Relaxed structures: CoAl

Films of CoAl with (100) faces were cut to different thicknesses. Each has the bulk's composition, and bare surfaces. Indices refer to the conventional cell of the ordered crystal (Pmmn). The in-plane lattice was held at the bulk's, and all atoms relaxed.

CoAl (Pmmn), spin-polarized, relaxed in PBE (VASP):
{"group": "Pmmn", "origin": 2, "cell": {"a": 2.677, "b": 3.606, "c": 5.063}, "sites": [["Al", "2a", 0.25, 0.25, 0.157], ["Co", "2a", 0.25, 0.25, 0.6449]]}

The (100) surface of CoAl (Pmmn), 5.4 Å film, spin-polarized, relaxed in PBE (VASP):
8
Lattice="3.6061 0 0 0 5.0626 0 0 0 17.0156" pbc="T T F"
Al 0 0.14 6.348
Co 0 2.769 7.004
Co 1.803 1.498 7.381
Al 1.803 4.067 8.009
Al 0 0.996 9.007
Co 0 3.564 9.635
Co 1.803 2.294 10.012
Al 1.803 4.922 10.668

The (100) surface of CoAl (Pmmn), 6.7 Å film, spin-polarized, relaxed in PBE (VASP):
10
Lattice="3.6061 0 0 0 5.0626 0 0 0 18.3542" pbc="T T F"
Al 0 0.706 6.373
Co 0 3.15 6.755
Co 1.803 1.857 7.801
Al 1.803 4.374 7.779
Al 0 0.846 9.177
Co 0 3.291 9.177
Co 1.803 1.857 10.553
Al 1.803 4.374 10.575
Co 0 3.15 11.599
Al 0 0.706 11.982

The (100) surface of CoAl (Pmmn), 8.0 Å film, spin-polarized, relaxed in PBE (VASP):
12
Lattice="3.6061 0 0 0 5.0626 0 0 0 19.6927" pbc="T T F"
Al 0 0.711 6.412
Co 0 3.141 6.765
Al 1.803 4.334 7.781
Co 1.803 1.816 7.853
Al 0 0.795 9.177
Co 0 3.261 9.19
Co 1.803 1.802 10.503
Al 1.803 4.268 10.515
Co 0 3.246 11.839
Al 0 0.728 11.912
Co 1.803 1.922 12.928
Al 1.803 4.352 13.281

The (100) surface of CoAl (Pmmn), 9.4 Å film, spin-polarized, relaxed in PBE (VASP):
14
Lattice="3.6061 0 0 0 5.0626 0 0 0 21.0312" pbc="T T F"
Al 0 0.718 6.427
Co 0 3.152 6.778
Al 1.803 4.344 7.787
Co 1.803 1.822 7.868
Al 0 0.82 9.179
Co 0 3.293 9.203
Co 1.803 1.828 10.516
Al 1.803 4.307 10.516
Co 0 3.293 11.828
Al 0 0.82 11.853
Co 1.803 1.822 13.163
Al 1.803 4.344 13.244
Co 0 3.152 14.254
Al 0 0.718 14.605
